Crystal record: YAu5 (P6/mmm)

YAu5 was built from YZn5 (P6/mmm) by replacing Zn by Au.

Method
The geometry is from r2SCAN (our DFT code, 500 eV cutoff) under symmetry constraints. Values from the hybrid HSE06 (our DFT code) follow a separate relaxation.

Computing times, on virtual CPUs of a shared AMD EPYC server
Method | k-points | One run
r2SCAN (our DFT code) | 9×9×10 | 60 s on 1 CPU
r2SCAN+SOC (our DFT code) | 9×9×10 | 71 s on 2 CPUs
TM (VASP) | 9×9×10 | not given
HSE06 (our DFT code) | 7×7×8 | 30 s on 8 CPUs
One run is the wall time to compute the 6-atom cell from scratch, at fixed geometry with those k-points, plus any analysis of its bands, orbitals and charges, which differs between methods.

A machine-learned potential finds that this structure, once disturbed, distorts and gains at least 86 meV per atom. The plasma energy is the unscreened one, from the bands' slopes on the Fermi surface, which was sampled on a fine grid of its own, and not on the k-mesh. It is not the plasmon's energy, which is shifted by transitions between bands. Among metals that have been measured, Drude fits to optical data mostly come within 10% of such values for simple and noble metals. They are up to about 40% lower for transition metals and their compounds, and lower still for strongly correlated ones. The mean over directions is a root mean square, and can be far from the value in any one direction: here the values in the basal plane and along c differ by a factor of up to 1.8. Spin-orbit coupling can matter with Au: in tests on metals with 5d elements, it lowered the plasma energy by 5% typically and 17% at most. The product ρλ of resistivity and mean free path follows from the Fermi surface alone, which was sampled on a fine grid of its own, and not on the k-mesh. It assumes one mean free path λ for all electrons, and gives neither ρ nor λ by itself. The smaller it is, the less resistivity a thin film's or wire's surfaces add. As a guide to real films it is rough: among metals that have been measured, fits to resistivity against thickness match it for some, and are larger for most, at times tenfold. The mean over directions is a harmonic one, and can be far from the value in any one direction: here the values in the basal plane and along c differ by a factor of up to 2.6. Spin-orbit coupling can matter with Au: in tests on W and Pt, it raised ρλ by 10 to 25%. HSE06 tends to make a metal's bands too wide and its moments too large, so a GGA is often nearer to measurement.

Structure
data_YAu5
_symmetry_space_group_name_H-M 'P6/mmm'
_symmetry_Int_Tables_number 191
_cell_length_a 5.444
_cell_length_b 5.444
_cell_length_c 4.746
_cell_angle_alpha 90
_cell_angle_beta 90
_cell_angle_gamma 120
loop_
_atom_site_label
_atom_site_fract_x
_atom_site_fract_y
_atom_site_fract_z
Au1 0.3333 0.6667 0
Au2 0 0.5 0.5
Y1 0 0 0

Stability
At 0 K, PBEsol in our DFT code finds it unstable, with imaginary vibration at the zone centre (down to 42i cm⁻¹).

Properties
Formation energy (eV/atom): r2SCAN gives −0.399, HSE06 gives −0.385
Volume per atom (Å³): r2SCAN gives 20.30, HSE06 gives 20.39
Drude plasma energy (mean over directions), in eV: r2SCAN gives 5.46
Resistivity times mean free path, ρλ (mean over directions), in 10⁻¹⁶ Ω m²: r2SCAN gives 14.5

It has no band gap in r2SCAN. It has none in HSE06 either.